Trigonal PtNiGe3 from first principles

PtNiGe3 was modelled from PtNiAl3 (P3m1; itself made from Al3Ni2 by substitution) by replacing Al by Ge.

Method
VASP relaxed the cell in PBEsol, with PBE PAW potentials (Ni, Ge_d, Pt), a 500 eV cutoff, Gaussian smearing of 0.1 eV. A copy was also relaxed with the machine-learned potential PET-OMat-S.

Computing times, on virtual CPUs of a shared server
Method | k-points | One run
PBEsol (VASP) | 10×10×7 | 93 s on 1 CPU
SCAN (VASP) | 10×10×7 | 7.3 min on 1 CPU
PET-OMat-S | n/a | under 1 s on 1 CPU
One run is the wall time to compute the 5-atom cell from scratch, at fixed geometry with those k-points, plus any analysis of its bands, orbitals and charges, which differs between methods.

A machine-learned potential finds that this structure, once disturbed, distorts and gains at least 53 meV per atom. The properties listed below are for a state with no moment on Ni. The plasma energy is the unscreened one, from the bands' slopes on the Fermi surface, which was sampled on a fine grid of its own, and not on the k-mesh. It is not the plasmon's energy, which is shifted by transitions between bands. Among metals that have been measured, Drude fits to optical data mostly come within 10% of such values for simple and noble metals. They are up to about 40% lower for transition metals and their compounds, and lower still for strongly correlated ones. The mean over directions is a root mean square. Spin-orbit coupling can matter with Pt: in tests on metals with 5d elements, it lowered the plasma energy by 5% typically and 17% at most. The product ρλ of resistivity and mean free path follows from the Fermi surface alone, which was sampled on a fine grid of its own, and not on the k-mesh. It assumes one mean free path λ for all electrons, and gives neither ρ nor λ by itself. The smaller it is, the less resistivity a thin film's or wire's surfaces add. As a guide to real films it is rough: among metals that have been measured, fits to resistivity against thickness match it for some, and are larger for most, at times tenfold. The mean over directions is a harmonic one. Spin-orbit coupling can matter with Pt: in tests on W and Pt, it raised ρλ by 10 to 25%.

Structure
data_PtNiGe3
_symmetry_space_group_name_H-M 'P3m1'
_symmetry_Int_Tables_number 156
_cell_length_a 3.989
_cell_length_b 3.989
_cell_length_c 5.835
_cell_angle_alpha 90
_cell_angle_beta 90
_cell_angle_gamma 120
loop_
_atom_site_label
_atom_site_fract_x
_atom_site_fract_y
_atom_site_fract_z
Ge1 0 0 0.9728
Ge2 0.3333 0.6667 0.6628
Ge3 0.6667 0.3333 0.3759
Ni1 0.6667 0.3333 0.7947
Pt1 0.3333 0.6667 0.1938

Properties
Property | Method and value
Formation energy (eV/atom) | PBEsol gives −0.182, PET-OMat-S gives −0.148
Volume per atom (Å³) | PBEsol gives 16.08, PET-OMat-S gives 16.82
Drude plasma energy (mean over directions), in eV | PBEsol gives 6.52
Resistivity times mean free path, ρλ (mean over directions), in 10⁻¹⁶ Ω m² | PBEsol gives 8.9

It has no band gap in PBEsol.

Stability
At 0 K, PET-OMat-S finds it unstable against strain.